Relaxed structures: TiCu

In TiCu, every Ti atom was replaced by Al, Ni, Nb or W. Each began in the structure of TiCu, and the atoms and the lattice relaxed within its symmetry.

WCu (R-3m), unstable to distortion according to a learned potential, relaxed in PBEsol (VASP):
{"group": "R-3m", "cell": {"a": 2.678, "c": 13.45}, "sites": [["Cu", "3b", 0, 0, 0.5], ["W", "3a", 0, 0, 0]]}

NiCu (R-3m), held on the lattice of TiCu, spin-polarized, relaxed in PBEsol (VASP):
{"group": "R-3m", "cell": {"a": 2.66, "c": 13.552}, "sites": [["Cu", "3b", 0, 0, 0.5], ["Ni", "3a", 0, 0, 0]]}
